Relaxed structures: Ti3Cu4Al

In Ti3Cu4Al, one Cu atom in 16 (site 3 of 3) was replaced by Fe, Ni or Pd. All runs used one cell of 32 atoms, in which the atoms and the lattice relaxed.

Ti3Cu4Al (Pmm2), relaxed in r2SCAN:
{"group": "Pmm2", "cell": {"a": 3.02, "b": 6.191, "c": 5.913}, "sites": [["Al", "1c", 0.5, 0, 0.3484], ["Cu", "1c", 0.5, 0, 0.8961], ["Cu", "1d", 0.5, 0.5, 0.8927], ["Cu", "2g", 0, 0.2451, 0.1123], ["Ti", "1d", 0.5, 0.5, 0.3553], ["Ti", "2g", 0, 0.2483, 0.6414]]}

Ti3Cu4Al (Pmm2), relaxed in PBEsol:
{"group": "Pmm2", "cell": {"a": 3.002, "b": 6.16, "c": 5.877}, "sites": [["Al", "1c", 0.5, 0, 0.3479], ["Cu", "1c", 0.5, 0, 0.8955], ["Cu", "1d", 0.5, 0.5, 0.8915], ["Cu", "2g", 0, 0.2474, 0.1123], ["Ti", "1d", 0.5, 0.5, 0.3577], ["Ti", "2g", 0, 0.2481, 0.6414]]}

Ti3Cu4Al (Pmm2), relaxed in HSE06:
{"group": "Pmm2", "cell": {"a": 3.023, "b": 6.262, "c": 5.921}, "sites": [["Al", "1c", 0.5, 0, 0.3562], ["Cu", "1c", 0.5, 0, 0.8912], ["Cu", "1d", 0.5, 0.5, 0.8939], ["Cu", "2g", 0, 0.2416, 0.1133], ["Ti", "1d", 0.5, 0.5, 0.3554], ["Ti", "2g", 0, 0.2511, 0.6384]]}

Ti3Cu4Al (Pmm2), relaxed in HSE12s:
{"group": "Pmm2", "cell": {"a": 3.026, "b": 6.245, "c": 5.957}, "sites": [["Al", "1c", 0.5, 0, 0.3583], ["Cu", "1c", 0.5, 0, 0.8917], ["Cu", "1d", 0.5, 0.5, 0.8946], ["Cu", "2g", 0, 0.2408, 0.113], ["Ti", "1d", 0.5, 0.5, 0.355], ["Ti", "2g", 0, 0.2513, 0.6372]]}

Fe substituting for Cu (site 3 of 3) in Ti3Cu4Al (Pmm2), 1 in 16, spin-polarized, relaxed in r2SCAN:
{"group": "Fmm2", "cell": {"a": 12.139, "b": 12.34, "c": 11.825}, "sites": [["Al", "8b", 0.25, 0.25, 0.1993], ["Al", "8c", 0, 0.2496, 0.7017], ["Cu", "4a", 0, 0, 0.9277], ["Cu", "8b", 0.25, 0.25, 0.4281], ["Cu", "8c", 0, 0.2492, 0.4268], ["Cu", "8d", 0.2499, 0, 0.9287], ["Cu", "16e", 0.1255, 0.128, 0.8189], ["Cu", "16e", 0.1257, 0.1282, 0.3181], ["Fe", "4a", 0, 0, 0.4345], ["Ti", "4a", 0, 0, 0.1982], ["Ti", "4a", 0, 0, 0.698], ["Ti", "8d", 0.2491, 0, 0.1984], ["Ti", "16e", 0.1234, 0.124, 0.5528], ["Ti", "16e", 0.1241, 0.1249, 0.0541]]}

Fe substituting for Cu (site 3 of 3) in Ti3Cu4Al (Pmm2), 1 in 16, spin-polarized, relaxed in PBEsol:
{"group": "Fmm2", "cell": {"a": 12.089, "b": 12.253, "c": 11.72}, "sites": [["Al", "8b", 0.25, 0.25, 0.1981], ["Al", "8c", 0, 0.2499, 0.701], ["Cu", "4a", 0, 0, 0.927], ["Cu", "8b", 0.25, 0.25, 0.429], ["Cu", "8c", 0, 0.2489, 0.4274], ["Cu", "8d", 0.249, 0, 0.9285], ["Cu", "16e", 0.1253, 0.1268, 0.3183], ["Cu", "16e", 0.1256, 0.1278, 0.8182], ["Fe", "4a", 0, 0, 0.4487], ["Ti", "4a", 0, 0, 0.1986], ["Ti", "4a", 0, 0, 0.6975], ["Ti", "8d", 0.2479, 0, 0.1977], ["Ti", "16e", 0.122, 0.1212, 0.5512], ["Ti", "16e", 0.1236, 0.1245, 0.0535]]}

Ni substituting for Cu (site 3 of 3) in Ti3Cu4Al (Pmm2), 1 in 16, relaxed in r2SCAN:
{"group": "Fmm2", "cell": {"a": 12.109, "b": 12.372, "c": 11.773}, "sites": [["Al", "8b", 0.25, 0.25, 0.1987], ["Al", "8c", 0, 0.25, 0.7004], ["Cu", "4a", 0, 0, 0.9275], ["Cu", "8b", 0.25, 0.25, 0.4286], ["Cu", "8c", 0, 0.2497, 0.4268], ["Cu", "8d", 0.2494, 0, 0.9284], ["Cu", "16e", 0.1256, 0.1285, 0.8184], ["Cu", "16e", 0.1258, 0.128, 0.3189], ["Ni", "4a", 0, 0, 0.4362], ["Ti", "4a", 0, 0, 0.201], ["Ti", "4a", 0, 0, 0.6981], ["Ti", "8d", 0.2497, 0, 0.1976], ["Ti", "16e", 0.1234, 0.1235, 0.5526], ["Ti", "16e", 0.1243, 0.125, 0.0542]]}

Ni substituting for Cu (site 3 of 3) in Ti3Cu4Al (Pmm2), 1 in 16, relaxed in PBEsol:
{"group": "Fmm2", "cell": {"a": 12.035, "b": 12.309, "c": 11.708}, "sites": [["Al", "8b", 0.25, 0.25, 0.1991], ["Al", "8c", 0, 0.2499, 0.2007], ["Cu", "4a", 0, 0, 0.928], ["Cu", "8b", 0.25, 0.25, 0.4288], ["Cu", "8c", 0, 0.2497, 0.4271], ["Cu", "8d", 0.2494, 0, 0.9289], ["Cu", "16e", 0.1255, 0.1274, 0.8184], ["Cu", "16e", 0.1256, 0.1267, 0.319], ["Ni", "4a", 0, 0, 0.4365], ["Ti", "4a", 0, 0, 0.1995], ["Ti", "4a", 0, 0, 0.6969], ["Ti", "8d", 0.2497, 0, 0.1964], ["Ti", "16e", 0.1235, 0.1237, 0.5527], ["Ti", "16e", 0.1243, 0.1251, 0.0541]]}

Pd substituting for Cu (site 3 of 3) in Ti3Cu4Al (Pmm2), 1 in 16, relaxed in r2SCAN:
{"group": "Fmm2", "cell": {"a": 12.141, "b": 12.422, "c": 11.82}, "sites": [["Al", "8b", 0.25, 0.25, 0.198], ["Al", "8c", 0, 0.25, 0.2008], ["Cu", "4a", 0, 0, 0.9273], ["Cu", "8b", 0.25, 0.25, 0.4302], ["Cu", "8c", 0, 0.2492, 0.4265], ["Cu", "8d", 0.2495, 0, 0.9289], ["Cu", "16e", 0.1263, 0.1291, 0.8188], ["Cu", "16e", 0.1299, 0.1316, 0.3164], ["Pd", "4a", 0, 0, 0.4315], ["Ti", "4a", 0, 0, 0.1998], ["Ti", "4a", 0, 0, 0.6997], ["Ti", "8d", 0.2496, 0, 0.1977], ["Ti", "16e", 0.124, 0.1252, 0.0544], ["Ti", "16e", 0.1253, 0.1255, 0.5549]]}

Pd substituting for Cu (site 3 of 3) in Ti3Cu4Al (Pmm2), 1 in 16, relaxed in PBEsol:
{"group": "Fmm2", "cell": {"a": 12.067, "b": 12.361, "c": 11.748}, "sites": [["Al", "8b", 0.25, 0.25, 0.1984], ["Al", "8c", 0, 0.2499, 0.201], ["Cu", "4a", 0, 0, 0.9276], ["Cu", "8b", 0.25, 0.25, 0.4305], ["Cu", "8c", 0, 0.249, 0.427], ["Cu", "8d", 0.2497, 0, 0.9294], ["Cu", "16e", 0.1263, 0.1279, 0.8188], ["Cu", "16e", 0.1299, 0.1304, 0.3165], ["Pd", "4a", 0, 0, 0.4319], ["Ti", "4a", 0, 0, 0.1987], ["Ti", "4a", 0, 0, 0.6984], ["Ti", "8d", 0.2496, 0, 0.1965], ["Ti", "16e", 0.124, 0.1252, 0.0543], ["Ti", "16e", 0.1253, 0.1257, 0.555]]}

Pd substituting for Cu (site 3 of 3) in Ti3Cu4Al (Pmm2), 1 in 16, relaxed in HSE06:
{"group": "Fmm2", "cell": {"a": 12.13, "b": 12.543, "c": 11.868}, "sites": [["Al", "8b", 0.25, 0.25, 0.194], ["Al", "8c", 0, 0.2496, 0.6967], ["Cu", "4a", 0, 0, 0.9268], ["Cu", "8b", 0.25, 0.25, 0.4326], ["Cu", "8c", 0, 0.2488, 0.4289], ["Cu", "8d", 0.2494, 0, 0.9282], ["Cu", "16e", 0.1261, 0.1307, 0.8185], ["Cu", "16e", 0.1296, 0.1329, 0.3159], ["Pd", "4a", 0, 0, 0.4315], ["Ti", "4a", 0, 0, 0.1999], ["Ti", "4a", 0, 0, 0.6991], ["Ti", "8d", 0.2495, 0, 0.1975], ["Ti", "16e", 0.1239, 0.1239, 0.0562], ["Ti", "16e", 0.1251, 0.1236, 0.5561]]}

Pd substituting for Cu (site 3 of 3) in Ti3Cu4Al (Pmm2), 1 in 16, relaxed in HSE12s:
{"group": "Fmm2", "cell": {"a": 12.146, "b": 12.498, "c": 11.936}, "sites": [["Al", "8b", 0.25, 0.25, 0.1929], ["Al", "8c", 0, 0.2495, 0.6957], ["Cu", "4a", 0, 0, 0.9264], ["Cu", "8b", 0.25, 0.25, 0.4324], ["Cu", "8c", 0, 0.249, 0.4286], ["Cu", "8d", 0.2494, 0, 0.9279], ["Cu", "16e", 0.1262, 0.131, 0.8185], ["Cu", "16e", 0.1294, 0.1332, 0.3162], ["Pd", "4a", 0, 0, 0.4318], ["Ti", "4a", 0, 0, 0.2007], ["Ti", "4a", 0, 0, 0.6991], ["Ti", "8d", 0.2495, 0, 0.1976], ["Ti", "16e", 0.1238, 0.1238, 0.0568], ["Ti", "16e", 0.1249, 0.1234, 0.5565]]}
